HfGeO4 (P21212)

This crystal was built from HfTiO4 (P21; itself made from HfO2 by substitution) by replacing Ti by Ge.

We optimised the atoms and lattice with plane-wave PBEsol in VASP, keeping the symmetry. We then ran the hybrid HSE06 (VASP) on the result. For comparison we relaxed it with the machine-learned potential MACE-MPA-0+D3(BJ).

Computing times, on virtual CPUs of a shared server
Method | k-points | One run
PBEsol (VASP) | 6×5×5 | 4.3 min on 2 CPUs
mBJ (VASP) | 6×5×5 | 2.5 min on 8 CPUs
HSE06 (VASP) | 3×3×3 | 5.3 min on 12 CPUs
MACE-MPA-0+D3(BJ) | n/a | under 1 s on 1 CPU
One run is the wall time to compute the 12-atom cell from scratch, at fixed geometry with those k-points, plus any analysis of its bands, orbitals and charges, which differs between methods.

The cell's proportions changed by 25% as it relaxed.

The crystal is orthorhombic (P21212). Its primitive cell in POSCAR format:
HfGeO4
1.0
-4.9909 0 0.4041
0 -4.6365 0
0.4433 0 5.4768
O Ge Hf
8 2 2
Direct
0.4104 0.7889 0.66
0.5896 0.2889 0.3399
0.5722 0.2474 0.8639
0.4278 0.7474 0.1361
0.0722 0.2526 0.1361
0.9278 0.7526 0.8639
0.9104 0.7111 0.3399
0.0896 0.2111 0.6601
0.75 0.5 0.0727
0.25 0 0.9273
0.25 0.5 0.4268
0.75 0 0.5732

Hf has 6 O at 2.02 to 2.16 Å; Ge has 6 O at 1.87 to 2.01 Å.

Property | PBEsol | HSE06 | MACE-MPA-0+D3(BJ)
Band gap (eV) | 3.10 | 4.90 | n/a
Formation energy (eV/atom) | −2.637 | n/a | −2.752
Volume per atom (Å³) | 10.63 | n/a | 10.73
Bulk modulus (GPa) | n/a | n/a | 189
Highest TO phonon at Γ (cm⁻¹) | 770 | n/a | 756

In PBEsol the gap is direct; the valence edge is mainly O p; the conduction edge is mainly Ge s and O s.

A sample of this composition has been made, with a cell that fits I41/a (quoted by Shwetha et al., 2014).

At 0 K, PBEsol finds no imaginary vibration at the zone centre.